Orthorhombic Al2PAs from first principles

The starting structure is that of AlAs (Pa-3), with 1/2 of the As replaced by P in one ordered arrangement.

Our DFT code relaxed the cell in HSE06, with our DFT code's soft PAW datasets, plane waves to 420 eV, Gaussian smearing of 0.02 eV. A copy was also relaxed with r2SCAN (our DFT code) and the machine-learned potential PET-OMat-S.

Computing times, on virtual CPUs of a shared AMD EPYC server
Method | k-points | One run
HSE06 (our DFT code) | 4×4×4 | 71 s on 4 CPUs
HSE06 (VASP) | 3×3×3 | not given
r2SCAN (our DFT code) | 4×4×4 | 1.8 min on 1 CPU
SCAN (VASP) | 4×4×4 | not given
mTASK (VASP) | 4×4×4 | not given
sX-LDA (VASP) | 3×3×3 | not given
PET-OMat-S | n/a | under 1 s on 1 CPU
One run is the wall time to compute the 16-atom cell from scratch, at fixed geometry with those k-points, plus any analysis of its bands, orbitals and charges, which differs between methods. Semilocal runs correct the energies, forces and stresses of HSE06 (VASP) and sX-LDA (VASP) for a coarse k-mesh, and a single run's time leaves them out.

The formation energy's elemental references include orthorhombic P.

Property | HSE06 | r2SCAN | PET-OMat-S
Band gap (eV) | 1.35 | 1.11 | n/a
Formation energy (eV/atom) | −0.502 | −0.500 | −0.394
Volume per atom (Å³) | 19.86 | 20.01 | 20.31
Bulk modulus (GPa) | n/a | n/a | 72

In HSE06 the gap is direct; the valence edge is mainly As p and P p; the conduction edge is mainly Al s, P s and Al p. mTASK in the program VASP disagrees on the band gap, giving 2.05 eV. Local-orbital LDA in the program CP2K disagrees on the band gap, giving 0.66 eV.

At 0 K, PBEsol in our DFT code finds no imaginary vibration at the zone centre.

The crystal is orthorhombic (Pca21). Its primitive cell in extended XYZ format, in Å:
16
Lattice="6.8222 0 0 0 6.8281 0 0 0 6.8217" pbc="T T T"
Al 2.377 0.585 4.5
Al 4.445 6.244 1.089
Al 1.13 4.084 2.342
Al 5.692 2.744 5.753
Al 4.541 2.744 2.342
Al 2.281 4.084 5.753
Al 5.788 6.244 4.5
Al 1.034 0.585 1.089
P 0.982 6.122 5.845
P 5.84 0.706 2.435
P 4.393 0.706 5.845
P 2.429 6.122 2.435
As 2.462 2.642 0.956
As 4.361 4.186 4.367
As 5.873 4.186 0.956
As 0.95 2.642 4.367